ReTe2 (R3m)

The starting structure is that of MoS2 (R3m), with Mo replaced by Re and S replaced by Te.

VASP relaxed the cell in rev-vdW-DF2, with PBE PAW potentials (Te, Re), a 450 eV cutoff, Gaussian smearing of 0.1 eV. That geometry also served for r2SCAN+rVV10 (VASP).

Computing times, on virtual CPUs of a shared server
Method | k-points | One run
rev-vdW-DF2 (VASP) | 13×13×13 | 2.4 min on 12 CPUs
r2SCAN+rVV10 (VASP) | 13×13×13 | 12 min on 2 CPUs
One run is the wall time to compute the 3-atom cell from scratch, at fixed geometry with those k-points, plus any analysis of its bands, orbitals and charges, which differs between methods.

A machine-learned potential finds that this structure, once disturbed, distorts and gains at least 103 meV per atom. The density of states is a broadened average over interpolated bands, and can be 20% or more from the value at the Fermi level itself. The Fermi velocity is from interpolated bands, which at times puts it 10 to 20% too low.

Property | rev-vdW-DF2 | r2SCAN+rVV10
Volume per atom (Å³) | 26.00 | n/a
Density of states at E_F (states/eV per atom) | 0.79 | 0.69
Mean Fermi velocity (10⁵ m/s) | 2.6 | 2.9

It has no band gap in rev-vdW-DF2, and the states at the Fermi level are mainly Re d.

The crystal is trigonal (R3m). Its primitive cell in extended XYZ format, in Å:
3
Lattice="1.8495 1.0678 6.5826 -1.8495 1.0678 6.5826 0 -2.1356 6.5826" pbc="T T T"
Te 0 0 11.513
Te 0 0 14.826
Re 0 0 0.005